Relaxed structures: Ti2NbNi3Cu3Al3

Hydrostatic pressure was applied to Ti2NbNi3Cu3Al3. The atoms and the lattice relaxed at each pressure.

Ti2NbNi3Cu3Al3 (Imm2), at 5 GPa, relaxed in r2SCAN:
{"group": "Imm2", "cell": {"a": 4.151, "b": 12.462, "c": 5.911}, "sites": [["Al", "2a", 0, 0, 0.4983], ["Al", "4d", 0, 0.3342, 0.5011], ["Cu", "2b", 0, 0.5, 0.2361], ["Cu", "4d", 0, 0.1708, 0.2565], ["Nb", "2a", 0, 0, 0.0012], ["Ni", "2b", 0, 0.5, 0.754], ["Ni", "4d", 0, 0.1671, 0.7481], ["Ti", "4d", 0, 0.3323, 0.9994]]}

Ti2NbNi3Cu3Al3 (Imm2), at 5 GPa, relaxed in PBEsol:
{"group": "Imm2", "cell": {"a": 4.136, "b": 12.414, "c": 5.891}, "sites": [["Al", "2a", 0, 0, 0.4983], ["Al", "4d", 0, 0.3346, 0.5011], ["Cu", "2b", 0, 0.5, 0.2357], ["Cu", "4d", 0, 0.1708, 0.2568], ["Nb", "2a", 0, 0, 0.0012], ["Ni", "2b", 0, 0.5, 0.7549], ["Ni", "4d", 0, 0.1673, 0.7476], ["Ti", "4d", 0, 0.3321, 0.9993]]}

Ti2NbNi3Cu3Al3 (Imm2), at 5 GPa, relaxed in HSE06:
{"group": "Imm2", "cell": {"a": 4.155, "b": 12.469, "c": 5.916}, "sites": [["Al", "2a", 0, 0, 0.4982], ["Al", "4d", 0, 0.3344, 0.5012], ["Cu", "2b", 0, 0.5, 0.2369], ["Cu", "4d", 0, 0.1706, 0.2562], ["Nb", "2a", 0, 0, 0.001], ["Ni", "2b", 0, 0.5, 0.7536], ["Ni", "4d", 0, 0.1671, 0.7483], ["Ti", "4d", 0, 0.3323, 0.9995]]}

Ti2NbNi3Cu3Al3 (Imm2), at 10 GPa, relaxed in r2SCAN:
{"group": "Imm2", "cell": {"a": 4.117, "b": 12.358, "c": 5.864}, "sites": [["Al", "2a", 0, 0, 0.4983], ["Al", "4d", 0, 0.3344, 0.5012], ["Cu", "2b", 0, 0.5, 0.2357], ["Cu", "4d", 0, 0.1709, 0.2568], ["Nb", "2a", 0, 0, 0.0012], ["Ni", "2b", 0, 0.5, 0.7549], ["Ni", "4d", 0, 0.1673, 0.7477], ["Ti", "4d", 0, 0.3322, 0.9994]]}

Ti2NbNi3Cu3Al3 (Imm2), at 10 GPa, relaxed in PBEsol:
{"group": "Imm2", "cell": {"a": 4.101, "b": 12.31, "c": 5.845}, "sites": [["Al", "2a", 0, 0, 0.4983], ["Al", "4d", 0, 0.3347, 0.5011], ["Cu", "2b", 0, 0.5, 0.2353], ["Cu", "4d", 0, 0.1709, 0.2571], ["Nb", "2a", 0, 0, 0.0012], ["Ni", "2b", 0, 0.5, 0.7557], ["Ni", "4d", 0, 0.1675, 0.7472], ["Ti", "4d", 0, 0.3321, 0.9993]]}

Ti2NbNi3Cu3Al3 (Imm2), at 10 GPa, relaxed in HSE06:
{"group": "Imm2", "cell": {"a": 4.12, "b": 12.364, "c": 5.868}, "sites": [["Al", "2a", 0, 0, 0.5018], ["Al", "4d", 0, 0.3345, 0.4988], ["Cu", "2b", 0, 0.5, 0.7635], ["Cu", "4d", 0, 0.1707, 0.7436], ["Nb", "2a", 0, 0, 0.999], ["Ni", "2b", 0, 0.5, 0.2456], ["Ni", "4d", 0, 0.1673, 0.2521], ["Ti", "4d", 0, 0.3322, 0.0005]]}

Ti2NbNi3Cu3Al3 (Imm2), at 15 GPa, relaxed in r2SCAN:
{"group": "Imm2", "cell": {"a": 4.086, "b": 12.264, "c": 5.822}, "sites": [["Al", "2a", 0, 0, 0.4983], ["Al", "4d", 0, 0.3345, 0.5012], ["Cu", "2b", 0, 0.5, 0.2353], ["Cu", "4d", 0, 0.1709, 0.257], ["Nb", "2a", 0, 0, 0.0011], ["Ni", "2b", 0, 0.5, 0.7555], ["Ni", "4d", 0, 0.1675, 0.7473], ["Ti", "4d", 0, 0.3322, 0.9994]]}

Ti2NbNi3Cu3Al3 (Imm2), at 15 GPa, relaxed in PBEsol:
{"group": "Imm2", "cell": {"a": 4.07, "b": 12.217, "c": 5.803}, "sites": [["Al", "2a", 0, 0, 0.5017], ["Al", "4d", 0, 0.3348, 0.4989], ["Cu", "2b", 0, 0.5, 0.7651], ["Cu", "4d", 0, 0.171, 0.7427], ["Nb", "2a", 0, 0, 0.9988], ["Ni", "2b", 0, 0.5, 0.2436], ["Ni", "4d", 0, 0.1677, 0.2532], ["Ti", "4d", 0, 0.332, 0.0007]]}

Ti2NbNi3Cu3Al3 (Imm2), at 15 GPa, relaxed in HSE06:
{"group": "Imm2", "cell": {"a": 4.088, "b": 12.268, "c": 5.825}, "sites": [["Al", "2a", 0, 0, 0.4982], ["Al", "4d", 0, 0.3346, 0.5012], ["Cu", "2b", 0, 0.5, 0.2361], ["Cu", "4d", 0, 0.1708, 0.2566], ["Nb", "2a", 0, 0, 0.001], ["Ni", "2b", 0, 0.5, 0.755], ["Ni", "4d", 0, 0.1675, 0.7476], ["Ti", "4d", 0, 0.3322, 0.9994]]}

Ti2NbNi3Cu3Al3 (Imm2), at 20 GPa, relaxed in r2SCAN:
{"group": "Imm2", "cell": {"a": 4.057, "b": 12.179, "c": 5.784}, "sites": [["Al", "2a", 0, 0, 0.4983], ["Al", "4d", 0, 0.3346, 0.5012], ["Cu", "2b", 0, 0.5, 0.235], ["Cu", "4d", 0, 0.171, 0.2572], ["Nb", "2a", 0, 0, 0.0011], ["Ni", "2b", 0, 0.5, 0.7561], ["Ni", "4d", 0, 0.1677, 0.747], ["Ti", "4d", 0, 0.3321, 0.9994]]}

Ti2NbNi3Cu3Al3 (Imm2), at 20 GPa, relaxed in PBEsol:
{"group": "Imm2", "cell": {"a": 4.042, "b": 12.132, "c": 5.765}, "sites": [["Al", "2a", 0, 0, 0.4983], ["Al", "4d", 0, 0.335, 0.5011], ["Cu", "2b", 0, 0.5, 0.2346], ["Cu", "4d", 0, 0.171, 0.2575], ["Nb", "2a", 0, 0, 0.0011], ["Ni", "2b", 0, 0.5, 0.757], ["Ni", "4d", 0, 0.1679, 0.7465], ["Ti", "4d", 0, 0.332, 0.9993]]}

Ti2NbNi3Cu3Al3 (Imm2), at 20 GPa, relaxed in HSE06:
{"group": "Imm2", "cell": {"a": 4.059, "b": 12.182, "c": 5.785}, "sites": [["Al", "2a", 0, 0, 0.4982], ["Al", "4d", 0, 0.3347, 0.5012], ["Cu", "2b", 0, 0.5, 0.2358], ["Cu", "4d", 0, 0.1709, 0.2568], ["Nb", "2a", 0, 0, 0.001], ["Ni", "2b", 0, 0.5, 0.7556], ["Ni", "4d", 0, 0.1676, 0.7473], ["Ti", "4d", 0, 0.3322, 0.9994]]}
